Relaxed structures: WC

Films of WC with (11-20) faces were cut to different thicknesses. Each has the bulk's composition, and bare surfaces. The in-plane lattice was held at the bulk's, and all atoms relaxed.

The (11-20) surface of WC (P-6m2), 5.8 Å film, relaxed in PBE (Quantum ESPRESSO):
8
Lattice="5.0613 0 0 0 2.848 0 0 0 17.3865" pbc="T T F"
W 2.644 0 6.619
C 4.111 1.424 6.654
W 0.005 0 7.948
C 1.676 1.424 7.94
W 2.536 0 9.438
C 4.206 1.424 9.447
C 1.58 1.424 10.732
W 0.114 0 10.767

The (11-20) surface of WC (P-6m2), 7.3 Å film, relaxed in PBE (Quantum ESPRESSO):
10
Lattice="5.0613 0 0 0 2.848 0 0 0 18.8487" pbc="T T F"
W 2.635 0 6.61
C 4.103 1.424 6.658
W 0.009 0 7.959
C 1.678 1.424 7.95
W 2.539 0 9.424
C 4.231 1.424 9.424
W 0.009 0 10.889
C 1.678 1.424 10.898
W 2.635 0 12.239
C 4.103 1.424 12.19

The (11-20) surface of WC (P-6m2), 8.8 Å film, relaxed in PBE (Quantum ESPRESSO):
12
Lattice="5.0613 0 0 0 2.848 0 0 0 20.3108" pbc="T T F"
W 2.631 0 6.606
C 4.098 1.424 6.657
W 0.006 0 7.956
C 1.678 1.424 7.961
W 2.541 0 9.432
C 4.229 1.424 9.428
W 0.011 0 10.879
C 1.699 1.424 10.883
W 2.537 0 12.355
C 4.209 1.424 12.35
W 0.101 0 13.705
C 1.567 1.424 13.654

The (11-20) surface of WC (P-6m2), 10.2 Å film, relaxed in PBE (Quantum ESPRESSO):
14
Lattice="5.0613 0 0 0 2.848 0 0 0 21.773" pbc="T T F"
W 2.628 0 6.604
C 4.095 1.424 6.658
W 0.006 0 7.955
C 1.678 1.424 7.959
W 2.538 0 9.43
C 4.227 1.424 9.434
W 0.014 0 10.886
C 1.697 1.424 10.886
W 2.538 0 12.343
C 4.227 1.424 12.339
W 0.006 0 13.818
C 1.678 1.424 13.814
C 4.095 1.424 15.115
W 2.628 0 15.169
